Relaxed structures: Mn4ZnGaC2

In Mn4ZnGaC2, every Zn atom was replaced by Cu, Cd or Hg. Each began in the structure of Mn4ZnGaC2, and the atoms and the lattice relaxed within its symmetry.

Mn4ZnGaC2 (P-6m2), spin-polarized, relaxed in r2SCAN (VASP):
{"group": "P-6m2", "cell": {"a": 2.875, "c": 12.668}, "sites": [["C", "2i", "2/3", "1/3", 0.2509], ["Ga", "1d", "1/3", "2/3", 0.5], ["Mn", "2g", 0, 0, 0.3375], ["Mn", "2h", "1/3", "2/3", 0.1668], ["Zn", "1a", 0, 0, 0]]}

Mn4ZnGaC2 (P-6m2), spin-polarized, relaxed in BEEF-vdW (VASP):
{"group": "P-6m2", "cell": {"a": 2.886, "c": 12.58}, "sites": [["C", "2i", "2/3", "1/3", 0.2507], ["Ga", "1d", "1/3", "2/3", 0.5], ["Mn", "2g", 0, 0, 0.3367], ["Mn", "2h", "1/3", "2/3", 0.1688], ["Zn", "1a", 0, 0, 0]]}

Mn4CuGaC2 (P-6m2), spin-polarized, relaxed in PBEsol (VASP):
{"group": "P-6m2", "cell": {"a": 2.818, "c": 12.25}, "sites": [["C", "2i", "2/3", "1/3", 0.2494], ["Cu", "1a", 0, 0, 0], ["Ga", "1d", "1/3", "2/3", 0.5], ["Mn", "2g", 0, 0, 0.336], ["Mn", "2h", "1/3", "2/3", 0.1647]]}

Mn4CuGaC2 (P-6m2), spin-polarized, relaxed in BEEF-vdW (VASP):
{"group": "P-6m2", "cell": {"a": 2.864, "c": 12.565}, "sites": [["C", "2i", "2/3", "1/3", 0.2499], ["Cu", "1a", 0, 0, 0], ["Ga", "1d", "1/3", "2/3", 0.5], ["Mn", "2g", 0, 0, 0.3368], ["Mn", "2h", "1/3", "2/3", 0.1655]]}

Mn4CdGaC2 (P-6m2), spin-polarized, relaxed in PBEsol (VASP):
{"group": "P-6m2", "cell": {"a": 2.885, "c": 12.605}, "sites": [["C", "2i", "2/3", "1/3", 0.2601], ["Cd", "1a", 0, 0, 0], ["Ga", "1d", "1/3", "2/3", 0.5], ["Mn", "2g", 0, 0, 0.3425], ["Mn", "2h", "1/3", "2/3", 0.1828]]}

Mn4CdGaC2 (P-6m2), spin-polarized, relaxed in BEEF-vdW (VASP):
{"group": "P-6m2", "cell": {"a": 2.95, "c": 12.861}, "sites": [["C", "2i", "2/3", "1/3", 0.2607], ["Cd", "1a", 0, 0, 0], ["Ga", "1d", "1/3", "2/3", 0.5], ["Mn", "2g", 0, 0, 0.3418], ["Mn", "2h", "1/3", "2/3", 0.1843]]}

Mn4HgGaC2 (P-6m2), spin-polarized, relaxed in PBEsol (VASP):
{"group": "P-6m2", "cell": {"a": 2.91, "c": 12.514}, "sites": [["C", "2i", "2/3", "1/3", 0.26], ["Ga", "1d", "1/3", "2/3", 0.5], ["Hg", "1a", 0, 0, 0], ["Mn", "2g", 0, 0, 0.3418], ["Mn", "2h", "1/3", "2/3", 0.1825]]}

Mn4HgGaC2 (P-6m2), spin-polarized, relaxed in BEEF-vdW (VASP):
{"group": "P-6m2", "cell": {"a": 2.975, "c": 12.778}, "sites": [["C", "2i", "2/3", "1/3", 0.2606], ["Ga", "1d", "1/3", "2/3", 0.5], ["Hg", "1a", 0, 0, 0], ["Mn", "2g", 0, 0, 0.341], ["Mn", "2h", "1/3", "2/3", 0.1844]]}

Mn4CdGaC2 (P-6m2), held on the lattice of Mn4ZnGaC2, spin-polarized, relaxed in r2SCAN (VASP):
{"group": "P-6m2", "cell": {"a": 2.875, "c": 12.664}, "sites": [["C", "2i", "2/3", "1/3", 0.2593], ["Cd", "1a", 0, 0, 0], ["Ga", "1d", "1/3", "2/3", 0.5], ["Mn", "2g", 0, 0, 0.3441], ["Mn", "2h", "1/3", "2/3", 0.1784]]}

Mn4CdGaC2 (P-6m2), held on the lattice of Mn4ZnGaC2, spin-polarized, relaxed in PBEsol (VASP):
{"group": "P-6m2", "cell": {"a": 2.843, "c": 12.25}, "sites": [["C", "2i", "2/3", "1/3", 0.2595], ["Cd", "1a", 0, 0, 0], ["Ga", "1d", "1/3", "2/3", 0.5], ["Mn", "2g", 0, 0, 0.3434], ["Mn", "2h", "1/3", "2/3", 0.1805]]}

Mn4CdGaC2 (P-6m2), held on the lattice of Mn4ZnGaC2, spin-polarized, relaxed in BEEF-vdW (VASP):
{"group": "P-6m2", "cell": {"a": 2.886, "c": 12.579}, "sites": [["C", "2i", "2/3", "1/3", 0.26], ["Cd", "1a", 0, 0, 0], ["Ga", "1d", "1/3", "2/3", 0.5], ["Mn", "2g", 0, 0, 0.3437], ["Mn", "2h", "1/3", "2/3", 0.1814]]}
